Relaxed structures: PbSnS2

In PbSnS2, one Sn atom in 8 was replaced by Cu or Ga. All runs used one cell of 32 atoms, in which the atoms and the lattice relaxed.

Cu substituting for Sn in PbSnS2 (R-3m), 1 in 8, relaxed in r2SCAN:
{"group": "R3m", "cell": {"a": 8.344, "c": 40.573}, "sites": [["Cu", "3a", 0, 0, 0.8458], ["Pb", "3a", 0, 0, 0.3758], ["Pb", "3a", 0, 0, 0.624], ["Pb", "9b", 0.1673, 0.3346, 0.9567], ["Pb", "9b", 0.1685, 0.337, 0.7099], ["S", "3a", 0, 0, 0.001], ["S", "3a", 0, 0, 0.2492], ["S", "3a", 0, 0, 0.5033], ["S", "3a", 0, 0, 0.7549], ["S", "9b", 0.0159, 0.508, 0.0004], ["S", "9b", 0.018, 0.509, 0.7526], ["S", "9b", 0.0199, 0.51, 0.2476], ["S", "9b", 0.025, 0.5125, 0.5017], ["Sn", "3a", 0, 0, 0.1232], ["Sn", "9b", 0.1732, 0.3464, 0.2095], ["Sn", "9b", 0.1733, 0.3466, 0.4626]]}

Cu substituting for Sn in PbSnS2 (R-3m), 1 in 8, relaxed in PBEsol:
{"group": "R3m", "cell": {"a": 8.186, "c": 40.201}, "sites": [["Cu", "3a", 0, 0, 0.1541], ["Pb", "3a", 0, 0, 0.3766], ["Pb", "3a", 0, 0, 0.6239], ["Pb", "9b", 0.1669, 0.3338, 0.9572], ["Pb", "9b", 0.1688, 0.3376, 0.711], ["S", "3a", 0, 0, 0.0002], ["S", "3a", 0, 0, 0.2467], ["S", "3a", 0, 0, 0.4987], ["S", "3a", 0, 0, 0.7525], ["S", "9b", 0.1703, 0.3406, 0.5788], ["S", "9b", 0.1705, 0.3411, 0.3319], ["S", "9b", 0.1715, 0.3431, 0.0852], ["S", "9b", 0.1756, 0.3511, 0.83], ["Sn", "3a", 0, 0, 0.8744], ["Sn", "9b", 0.0042, 0.5021, 0.872], ["Sn", "9b", 0.005, 0.5025, 0.1249]]}

Cu substituting for Sn in PbSnS2 (R-3m), 1 in 8, relaxed in HSE06:
{"group": "R3m", "cell": {"a": 8.344, "c": 40.779}, "sites": [["Cu", "3a", 0, 0, 0.1539], ["Pb", "3a", 0, 0, 0.376], ["Pb", "3a", 0, 0, 0.6249], ["Pb", "9b", 0.0046, 0.5023, 0.376], ["Pb", "9b", 0.0064, 0.5032, 0.6232], ["S", "3a", 0, 0, 0.2443], ["S", "3a", 0, 0, 0.4959], ["S", "3a", 0, 0, 0.7494], ["S", "3a", 0, 0, 0.9979], ["S", "9b", 0.1751, 0.3501, 0.3336], ["S", "9b", 0.1753, 0.3506, 0.5819], ["S", "9b", 0.1776, 0.3552, 0.8326], ["S", "9b", 0.1778, 0.3556, 0.0856], ["Sn", "3a", 0, 0, 0.8783], ["Sn", "9b", 0.0172, 0.5086, 0.1232], ["Sn", "9b", 0.0175, 0.5087, 0.8703]]}

Ga substituting for Sn in PbSnS2 (R-3m), 1 in 8, relaxed in r2SCAN:
{"group": "R3m", "cell": {"a": 8.286, "c": 40.683}, "sites": [["Ga", "3a", 0, 0, 0.873], ["Pb", "3a", 0, 0, 0.3763], ["Pb", "3a", 0, 0, 0.6224], ["Pb", "9b", 0.002, 0.501, 0.6232], ["Pb", "9b", 0.1668, 0.3336, 0.7095], ["S", "3a", 0, 0, 0.2473], ["S", "3a", 0, 0, 0.5002], ["S", "3a", 0, 0, 0.7529], ["S", "3a", 0, 0, 0], ["S", "9b", 0.0002, 0.5001, 0.753], ["S", "9b", 0.0008, 0.5004, 0], ["S", "9b", 0.1669, 0.3337, 0.5802], ["S", "9b", 0.1674, 0.3349, 0.8333], ["Sn", "3a", 0, 0, 0.1281], ["Sn", "9b", 0.1671, 0.3342, 0.2073], ["Sn", "9b", 0.1676, 0.3352, 0.4602]]}

Ga substituting for Sn in PbSnS2 (R-3m), 1 in 8, relaxed in PBEsol:
{"group": "R3m", "cell": {"a": 8.188, "c": 40.149}, "sites": [["Ga", "3a", 0, 0, 0.8728], ["Pb", "3a", 0, 0, 0.3762], ["Pb", "3a", 0, 0, 0.622], ["Pb", "9b", 0.002, 0.501, 0.6231], ["Pb", "9b", 0.1668, 0.3336, 0.7095], ["S", "3a", 0, 0, 0], ["S", "3a", 0, 0, 0.2472], ["S", "3a", 0, 0, 0.5003], ["S", "3a", 0, 0, 0.7531], ["S", "9b", 0.0003, 0.5001, 0.9999], ["S", "9b", 0.0022, 0.5011, 0.7533], ["S", "9b", 0.0033, 0.5017, 0.5005], ["S", "9b", 0.1685, 0.3369, 0.5798], ["Sn", "3a", 0, 0, 0.128], ["Sn", "9b", 0.1671, 0.3341, 0.2071], ["Sn", "9b", 0.168, 0.3359, 0.4603]]}

Ga substituting for Sn in PbSnS2 (R-3m), 1 in 8, relaxed in HSE06:
{"group": "R3m", "cell": {"a": 8.284, "c": 40.687}, "sites": [["Ga", "3a", 0, 0, 0.8728], ["Pb", "3a", 0, 0, 0.3762], ["Pb", "3a", 0, 0, 0.6225], ["Pb", "9b", 0.0013, 0.5007, 0.6234], ["Pb", "9b", 0.1669, 0.3339, 0.7095], ["S", "3a", 0, 0, 0], ["S", "3a", 0, 0, 0.2476], ["S", "3a", 0, 0, 0.5004], ["S", "3a", 0, 0, 0.7528], ["S", "9b", 0.0005, 0.5003, 0.2472], ["S", "9b", 0.0013, 0.5006, 0.7527], ["S", "9b", 0.0014, 0.5007, 0], ["S", "9b", 0.1681, 0.3362, 0.833], ["Sn", "3a", 0, 0, 0.1282], ["Sn", "9b", 0.1674, 0.3349, 0.2074], ["Sn", "9b", 0.1675, 0.3351, 0.46]]}
